Relaxed structures: SrPdNiGa5

In SrPdNiGa5, every Ga atom was replaced by Si or Zn. Each began in the structure of SrPdNiGa5, and the atoms and the lattice relaxed within its symmetry.

SrPdNiGa5 (Imm2), relaxed in PBEsol (VASP):
{"group": "Imm2", "cell": {"a": 4.016, "b": 7.12, "c": 9.884}, "sites": [["Ga", "2b", 0, 0.5, 0.9914], ["Ga", "4d", 0, 0.1845, 0.3437], ["Ga", "4d", 0, 0.2019, 0.6501], ["Ni", "2b", 0, 0.5, 0.7619], ["Pd", "2b", 0, 0.5, 0.2342], ["Sr", "2a", 0, 0, 0.9995]]}

SrPdNiSi5 (Imm2), unstable to distortion according to a learned potential, relaxed in PBEsol (VASP):
{"group": "Imm2", "cell": {"a": 4.245, "b": 6.55, "c": 9.385}, "sites": [["Ni", "2b", 0, 0.5, 0.7533], ["Pd", "2b", 0, 0.5, 0.2365], ["Si", "2b", 0, 0.5, 0.9868], ["Si", "4d", 0, 0.1802, 0.3622], ["Si", "4d", 0, 0.1899, 0.6354], ["Sr", "2a", 0, 0, 0.003]]}

SrPdNiZn5 (Imm2), relaxed in PBEsol (VASP):
{"group": "Imm2", "cell": {"a": 3.956, "b": 7.249, "c": 9.639}, "sites": [["Ni", "2b", 0, 0.5, 0.7504], ["Pd", "2b", 0, 0.5, 0.2466], ["Sr", "2a", 0, 0, 0.001], ["Zn", "2b", 0, 0.5, 0.9919], ["Zn", "4d", 0, 0.1755, 0.3399], ["Zn", "4d", 0, 0.1923, 0.6524]]}

SrPdNiSi5 (Imm2), held on the lattice of SrPdNiGa5, relaxed in r2SCAN (VASP):
{"group": "Imm2", "cell": {"a": 4.055, "b": 7.132, "c": 9.954}, "sites": [["Ni", "2b", 0, 0.5, 0.766], ["Pd", "2b", 0, 0.5, 0.2209], ["Si", "2b", 0, 0.5, 0.9861], ["Si", "4d", 0, 0.1794, 0.3437], ["Si", "4d", 0, 0.2046, 0.6576], ["Sr", "2a", 0, 0, 0.9989]]}

SrPdNiSi5 (Imm2), held on the lattice of SrPdNiGa5, relaxed in PBEsol (VASP):
{"group": "Imm2", "cell": {"a": 4.017, "b": 7.12, "c": 9.883}, "sites": [["Ni", "2b", 0, 0.5, 0.7654], ["Pd", "2b", 0, 0.5, 0.2252], ["Si", "2b", 0, 0.5, 0.9881], ["Si", "4d", 0, 0.1816, 0.345], ["Si", "4d", 0, 0.2033, 0.6534], ["Sr", "2a", 0, 0, 0.9992]]}
